Relaxed structures: Ge2SiN4

In Ge2SiN4, every Ge atom was replaced by C or Zr. Each began in the structure of Ge2SiN4, and the atoms and the lattice relaxed within its symmetry.

C2SiN4 (Pm), relaxed in PBEsol (Quantum ESPRESSO):
{"group": "Pm", "cell": {"a": 6.67, "b": 2.59, "c": 6.74, "beta": 116.52}, "sites": [["C", "1a", 0.1753, 0, 0.7721], ["C", "1a", 0.5883, 0, 0.8294], ["C", "1b", 0.7872, 0.5, 0.6017], ["C", "1b", 0.8191, 0.5, 0.219], ["N", "1a", 0.2688, 0, 0.0011], ["N", "1a", 0.3475, 0, 0.6989], ["N", "1a", 0.7209, 0, 0.6904], ["N", "1a", 0.9466, 0, 0.2527], ["N", "1b", 0.0332, 0.5, 0.6756], ["N", "1b", 0.3371, 0.5, 0.3596], ["N", "1b", 0.6413, 0.5, 0.9777], ["N", "1b", 0.6919, 0.5, 0.3479], ["Si", "1a", 0.2281, 0, 0.417], ["Si", "1b", 0.4144, 0.5, 0.157]]}

Zr2SiN4 (Pm), relaxed in PBEsol (Quantum ESPRESSO):
{"group": "Pm", "cell": {"a": 8.234, "b": 3.294, "c": 8.38, "beta": 116.85}, "sites": [["N", "1a", 0.2701, 0, 0.9835], ["N", "1a", 0.6664, 0, 0.3013], ["N", "1a", 0.6807, 0, 0.7217], ["N", "1a", 0.9906, 0, 0.2959], ["N", "1b", 0.3385, 0.5, 0.3464], ["N", "1b", 0.3747, 0.5, 0.6845], ["N", "1b", 0.6969, 0.5, 0.022], ["N", "1b", 0.9952, 0.5, 0.6232], ["Si", "1a", 0.7574, 0, 0.1501], ["Si", "1b", 0.6089, 0.5, 0.7818], ["Zr", "1a", 0.398, 0, 0.2513], ["Zr", "1a", 0.8313, 0, 0.5709], ["Zr", "1b", 0.1402, 0.5, 0.4252], ["Zr", "1b", 0.2511, 0.5, 0.8422]]}
